Sn4BiAsP (P21/m)

This crystal was modelled from Sn4BiP2 (R-3m) by replacing 50% of the P by As in an ordered pattern.

We optimised the atoms and lattice with plane-wave PBEsol, keeping the symmetry. We then ran the hybrid HSE06 on the result. For comparison we relaxed it with the machine-learned potential MACE-MPA-0 and r2SCAN.

Computing times, on virtual CPUs of a shared AMD EPYC server
Method | k-points | One run
PBEsol | 8×5×3 | 1.9 min on 1 CPU
r2SCAN | 8×5×3 | 57 s on 2 CPUs
HSE06 | 8×5×3 | 94 s on 12 CPUs
MACE-MPA-0 | n/a | under 1 s on 1 CPU
One run is the wall time to compute the 14-atom cell from scratch, at fixed geometry with those k-points, plus any analysis of its bands, orbitals and charges, which differs between methods.

The formation energy's elemental references include orthorhombic P. HSE06 tends to make a metal's bands too wide and its moments too large, so a GGA is often nearer to measurement. The density of states is a broadened average over interpolated bands, and can be 20% or more from the value at the Fermi level itself.

The crystal is monoclinic (P21/m). Its primitive cell in extended XYZ format, in Å:
14
Lattice="4.109 0 0 0 7.0752 -0.0077 0 -2.371 12.4136" pbc="T T T"
As 2.054 5.881 3.68
As 0 2.36 8.723
P 0 2.373 3.718
P 2.054 -1.206 8.692
Sn 0 0.05 5.127
Sn 2.054 3.487 5.127
Sn 2.054 1.117 7.283
Sn 0 4.755 7.275
Sn 0 -0.086 10.342
Sn 2.054 3.586 10.421
Sn 2.054 1.252 2.068
Sn 0 4.656 1.981
Bi 0 0.022 0.039
Bi 2.054 1.145 12.371

Property | PBEsol | HSE06 | MACE-MPA-0 | r2SCAN
Formation energy (eV/atom) | −0.022 | n/a | 0.012 | 0.064
Volume per atom (Å³) | 25.77 | n/a | 26.90 | 26.59
Bulk modulus (GPa) | n/a | n/a | 42 | n/a
Density of states within 0.4 eV of E_F (states/eV per atom) | 0.41 | 0.33 | n/a | 0.35

It has no band gap in PBEsol, and the states at the Fermi level are mainly Sn p and Bi p. It has none in HSE06 either.

At 0 K, MACE-MPA-0 finds a vibration that is very soft or unstable.